Relaxed structures: RuCo5

A uniaxial stress strained RuCo5 along [010]. Positive strain is tensile. Indices refer to the conventional cell of the ordered crystal (P2/m). On the cubic axes of the simpler crystal in which Co and Ru aren't told apart, [010] is of the type <110>. The atoms and the rest of the lattice relaxed, so that the only stress is the imposed one.

RuCo5 (P2/m), -1% uniaxial strain along [010], spin-polarized, relaxed in PBE (VASP):
{"group": "P2/m", "cell": {"a": 4.414, "b": 2.504, "c": 6.203, "beta": 90.17}, "sites": [["Co", "1e", 0.5, 0.5, 0], ["Co", "2m", 0.3403, 0, 0.336], ["Co", "2n", 0.1692, 0.5, 0.6582], ["Ru", "1a", 0, 0, 0]]}

RuCo5 (P2/m), -0.5% uniaxial strain along [010], spin-polarized, relaxed in PBE (VASP):
{"group": "P2/m", "cell": {"a": 4.405, "b": 2.516, "c": 6.197, "beta": 90.02}, "sites": [["Co", "1e", 0.5, 0.5, 0], ["Co", "2m", 0.3403, 0, 0.6641], ["Co", "2n", 0.1692, 0.5, 0.3418], ["Ru", "1a", 0, 0, 0]]}

RuCo5 (P2/m), +0.5% uniaxial strain along [010], spin-polarized, relaxed in PBE (VASP):
{"group": "P2/m", "cell": {"a": 4.388, "b": 2.542, "c": 6.185, "beta": 90.4}, "sites": [["Co", "1e", 0.5, 0.5, 0], ["Co", "2m", 0.3405, 0, 0.6643], ["Co", "2n", 0.1692, 0.5, 0.3418], ["Ru", "1a", 0, 0, 0]]}

RuCo5 (P2/m), +1% uniaxial strain along [010], spin-polarized, relaxed in PBE (VASP):
{"group": "P2/m", "cell": {"a": 4.378, "b": 2.554, "c": 6.179, "beta": 90.6}, "sites": [["Co", "1e", 0.5, 0.5, 0], ["Co", "2m", 0.3405, 0, 0.6643], ["Co", "2n", 0.1692, 0.5, 0.3418], ["Ru", "1a", 0, 0, 0]]}

RuCo5 (P2/m), +1% uniaxial strain along [010], other dimensions held, spin-polarized, relaxed in PBE (VASP):
{"group": "P2/m", "cell": {"a": 4.396, "b": 2.554, "c": 6.191, "beta": 90.21}, "sites": [["Co", "1e", 0.5, 0.5, 0], ["Co", "2m", 0.3407, 0, 0.6642], ["Co", "2n", 0.1693, 0.5, 0.3417], ["Ru", "1a", 0, 0, 0]]}
